Relaxed structures: SnGeSb4Te8

Biaxial strain was applied to a sheet of SnGeSb4Te8 in its plane. Positive strain is tensile. Only the atoms relaxed in the strained cells.

A sheet of SnGeSb4Te8, relaxed in LDA (CP2K):
14
Lattice="7.3676 0 0 0 4.2431 0 0 0 23.9957" pbc="T T F"
Te 0.041 0 6.56
Te 3.663 2.122 6.599
Sb 6.156 2.122 8.229
Sb 2.451 0 8.281
Te 4.984 0 10.21
Te 1.158 2.122 10.271
Ge 0 0 11.998
Sn 3.684 2.122 11.998
Te 6.21 2.122 13.725
Te 2.383 0 13.785
Sb 4.917 0 15.714
Sb 1.211 2.122 15.767
Te 7.327 0 17.436
Te 3.705 2.122 17.397

A sheet of SnGeSb4Te8, +1% biaxial strain in its plane, relaxed in PBEsol (GPAW):
14
Lattice="7.4483 0 0 0 4.2855 0 0 0 23.9957" pbc="T T F"
Te 0.051 0 6.605
Te 3.7 2.143 6.647
Sb 2.477 0 8.305
Sb 6.229 2.143 8.253
Te 5.05 0 10.207
Te 1.162 2.143 10.271
Ge 0 0 11.998
Sn 3.724 2.143 11.998
Te 6.286 2.143 13.725
Te 2.398 0 13.789
Sb 4.971 0 15.691
Sb 1.219 2.143 15.742
Te 3.748 2.143 17.348
Te 7.397 0 17.391

A sheet of SnGeSb4Te8, +1% biaxial strain in its plane, relaxed in LDA (CP2K):
14
Lattice="7.4416 0 0 0 4.2855 0 0 0 23.9957" pbc="T T F"
Te 0.043 0 6.611
Te 3.699 2.143 6.648
Sb 2.474 0 8.309
Sb 6.219 2.143 8.266
Te 5.036 0 10.227
Te 1.169 2.143 10.284
Ge 0 0 11.998
Sn 3.721 2.143 11.998
Te 6.273 2.143 13.712
Te 2.405 0 13.769
Sb 4.967 0 15.686
Sb 1.222 2.143 15.73
Te 3.743 2.143 17.348
Te 7.399 0 17.385

A sheet of SnGeSb4Te8, +2% biaxial strain in its plane, relaxed in PBEsol (GPAW):
14
Lattice="7.5221 0 0 0 4.328 0 0 0 23.9957" pbc="T T F"
Te 0.054 0 6.659
Te 3.734 2.164 6.699
Sb 2.499 0 8.335
Sb 6.292 2.164 8.291
Te 5.103 0 10.225
Te 1.173 2.164 10.286
Ge 0 0 11.998
Sn 3.761 2.164 11.998
Te 6.349 2.164 13.71
Te 2.419 0 13.771
Sb 5.023 0 15.661
Sb 1.23 2.164 15.704
Te 7.468 0 17.337
Te 3.788 2.164 17.296

A sheet of SnGeSb4Te8, +2% biaxial strain in its plane, relaxed in LDA (CP2K):
14
Lattice="7.5153 0 0 0 4.3279 0 0 0 23.9957" pbc="T T F"
Te 0.045 0 6.662
Te 3.733 2.164 6.697
Sb 2.497 0 8.338
Sb 6.282 2.164 8.301
Te 5.089 0 10.243
Te 1.179 2.164 10.298
Ge 0 0 11.998
Sn 3.758 2.164 11.998
Te 6.336 2.164 13.697
Te 2.427 0 13.752
Sb 5.019 0 15.657
Sb 1.233 2.164 15.695
Te 7.47 0 17.334
Te 3.782 2.164 17.298

A sheet of SnGeSb4Te8, +4% biaxial strain in its plane, relaxed in PBEsol (GPAW):
14
Lattice="7.6696 0 0 0 4.4128 0 0 0 23.9957" pbc="T T F"
Te 0.062 0 6.766
Te 3.8 2.206 6.805
Sb 2.543 0 8.394
Sb 6.421 2.206 8.369
Te 5.211 0 10.262
Te 1.192 2.206 10.317
Ge 0 0 11.998
Sn 3.835 2.206 11.998
Te 2.459 0 13.734
Te 6.478 2.206 13.679
Sb 5.127 0 15.602
Sb 1.249 2.206 15.627
Te 7.607 0 17.23
Te 3.87 2.206 17.191

A sheet of SnGeSb4Te8, +4% biaxial strain in its plane, relaxed in LDA (CP2K):
14
Lattice="7.6626 0 0 0 4.4128 0 0 0 23.9957" pbc="T T F"
Te 0.053 0 6.763
Te 3.8 2.206 6.797
Sb 2.54 0 8.394
Sb 6.41 2.206 8.374
Te 5.196 0 10.277
Te 1.199 2.206 10.327
Ge 0 0 11.998
Sn 3.831 2.206 11.998
Te 2.467 0 13.718
Te 6.464 2.206 13.669
Sb 5.122 0 15.601
Sb 1.253 2.206 15.622
Te 7.61 0 17.233
Te 3.863 2.206 17.199
